Monoclinic Al7InGa2As4Sb6 from first principles

Al7InGa2As4Sb6 was modelled from In4GaAs2Sb3 (R3m; itself made from InSb by substitution) by replacing 87.5% of the In by Al in an ordered pattern.

Method
The geometry is from r2SCAN (VASP, 450 eV cutoff) under symmetry constraints. Single-point runs followed with the hybrid HSE06 (VASP). Values from PBEsol (VASP) follow a separate relaxation.

Computing times, on virtual CPUs of a shared server
Method | k-points | One run
r2SCAN (VASP) | 5×3×1 | not given
r2SCAN (GPAW) | 5×3×1 | 7 min on 6 CPUs
PBEsol (VASP) | 5×3×1 | not given
HSE06 (VASP) | 3×2×1 | not given
One run is the wall time to compute the 20-atom cell from scratch, at fixed geometry with those k-points, plus any analysis of its bands, orbitals and charges, which differs between methods.

Structure
The crystal is monoclinic (Pm). Its primitive cell in POSCAR format:
Al7InGa2As4Sb6
1.0
2.1316 3.6921 0
6.3743 -3.6802 0.0048
2.1149 -1.221 -17.3328
Ga As Al In Sb
2 4 7 1 6
Direct
0 0.6014 0.1945
0.5 0.102 0.1978
0.5 0.2638 0.7554
0 0.7337 0.7515
0 0.3519 0.9438
0.5 0.8496 0.9521
0.5 0.5019 0.9877
0 0.0054 0.99
0.5 0.6986 0.401
0 0.1993 0.4051
0.5 0.2984 0.6135
0 0.7925 0.6103
0 0.3999 0.8007
0.5 0.9005 0.7996
0.5 0.4512 0.1417
0 0.9544 0.1441
0 0.5495 0.3472
0.5 0.0517 0.3503
0.5 0.6474 0.5544
0 0.1471 0.5596

Stability
At 0 K, the machine-learned potential PET-MAD-S 1.6 finds no imaginary vibration in a supercell of 40 atoms. Its r2SCAN energy of mixing from In4GaAs2Sb3 and Al4GaAs2Sb3 in the Cm structure is +3 meV/atom.

Properties
Method | Band gap (eV) | Formation energy (eV/atom) | Volume per atom (Å³) | Harmonic-mean electron mass (m_e)
r2SCAN | 0.74 | −0.343 | 27.20 | 0.101
HSE06 | 1.07 | n/a | n/a | n/a
PBEsol | 0.30 | −0.187 | 27.05 | 0.057

In r2SCAN the gap is direct in this ordered cell; the valence edge is mainly Sb p.